Relaxed structures: HfZrCN

One point defect at a time was put into HfZrCN: N vacancy; H interstitial. The perfect cell has 32 atoms. Its lattice was held, and the atoms relaxed.

A neutral N vacancy in HfZrCN (P4/mmm), 32-atom cell, relaxed in PBE (VASP):
{"group": "I4/mmm", "cell": {"a": 9.248, "c": 9.24}, "sites": [["C", "16n", 0, 0.2494, 0.2484], ["Hf", "8i", 0, 0.26, 0], ["Hf", "8j", 0, 0.2504, 0.5], ["N", "2b", 0, 0, 0.5], ["N", "4c", 0, 0.5, 0], ["N", "8h", 0.2494, 0.2494, 0.5], ["Zr", "4d", 0, 0.5, 0.25], ["Zr", "4e", 0, 0, 0.2574], ["Zr", "8f", 0.25, 0.25, 0.25]]}

A neutral H interstitial in HfZrCN (P4/mmm), 32-atom cell, relaxed in PBE (VASP):
33
Lattice="6.5391 0 4.6201 0 6.5391 4.6201 0 -6.5391 4.6201" pbc="T T T"
C 3.246 0.053 2.333
Zr 1.574 -1.51 2.366
N 1.612 -4.862 4.642
N 1.612 -1.578 4.642
N 4.879 -1.588 4.635
Hf 6.499 0.048 4.643
Hf 3.239 0.064 4.643
N 1.617 1.686 4.644
N 1.617 4.952 4.644
Hf 3.253 -3.22 4.66
H 2.326 3.319 6.313
Zr 4.883 -4.858 6.935
Zr 1.612 -4.845 6.942
C 3.255 -3.22 6.94
C 6.528 -3.22 6.948
Zr 1.612 -1.595 6.942
Zr 4.883 -1.582 6.935
C 3.246 0.046 6.953
C 6.517 0.06 6.956
Zr 1.574 1.609 6.986
Zr 4.891 1.671 6.953
C 3.275 3.319 6.963
C 6.507 3.319 6.95
Hf 3.305 -3.22 9.171
N 4.886 -4.853 9.255
Hf 6.522 -3.22 9.255
N 4.886 -1.587 9.255
Hf 3.239 0.035 9.263
Hf 6.499 0.051 9.264
N 4.879 1.687 9.255
Hf 6.534 3.319 9.262
Zr 4.891 -1.572 11.573
C 6.517 0.039 11.576
